Relaxed structures: CoNiSi4

Films of CoNiSi4 with (110) faces were cut to different thicknesses. Each has the bulk's composition, and bare surfaces. The in-plane lattice was held at the bulk's, and all atoms relaxed.

CoNiSi4 (I41/amd), relaxed in PBEsol (GPAW):
{"group": "I4_1/amd", "origin": 2, "cell": {"a": 5.351, "c": 10.658}, "sites": [["Co", "4b", 0, 0.25, 0.375], ["Ni", "4a", 0, 0.25, 0.875], ["Si", "16f", 0.2466, 0, 0.5]]}

The (110) surface of CoNiSi4 (I41/amd), 5.7 Å film, relaxed in PBEsol (GPAW):
18
Lattice="6.5356 -0.0005 0 -2.1527 6.1709 0 0 0 16.8033" pbc="T T F"
Si 2.192 0.744 6.48
Si -0.011 2.306 6.527
Ni 2.191 3.085 6.517
Si 4.394 3.865 6.527
Si 2.191 5.427 6.48
Co 0 0 6.554
Ni 3.268 0 8.402
Si 5.458 0.772 8.392
Si 3.276 2.322 8.411
Co -1.076 3.085 8.402
Si 1.107 3.848 8.411
Si -1.075 5.398 8.392
Co 2.191 3.085 10.25
Ni 0 0 10.286
Si 2.211 0.77 10.323
Si 0.011 2.336 10.277
Si 4.372 3.834 10.277
Si 2.172 5.4 10.323

The (110) surface of CoNiSi4 (I41/amd), 7.6 Å film, relaxed in PBEsol (GPAW):
24
Lattice="6.5356 -0.0005 0 -2.1527 6.1709 0 0 0 18.6914" pbc="T T F"
Co 0 0 6.477
Si 2.23 0.71 6.476
Si -0.068 2.341 6.509
Ni 2.191 3.085 6.457
Si 4.451 3.829 6.509
Si 2.153 5.46 6.476
Si 5.471 0.772 8.328
Si 3.282 2.327 8.345
Si 1.101 3.844 8.345
Si -1.088 5.398 8.328
Ni 3.268 0 8.467
Co -1.076 3.085 8.489
Ni 0 0 10.224
Co 2.191 3.085 10.203
Si 0.014 2.327 10.346
Si 4.369 3.843 10.346
Si 2.203 0.773 10.363
Si 2.18 5.398 10.363
Co 3.268 0 12.214
Si 5.497 0.71 12.215
Si 3.2 2.341 12.183
Ni -1.076 3.085 12.235
Si 1.183 3.829 12.183
Si -1.114 5.461 12.215
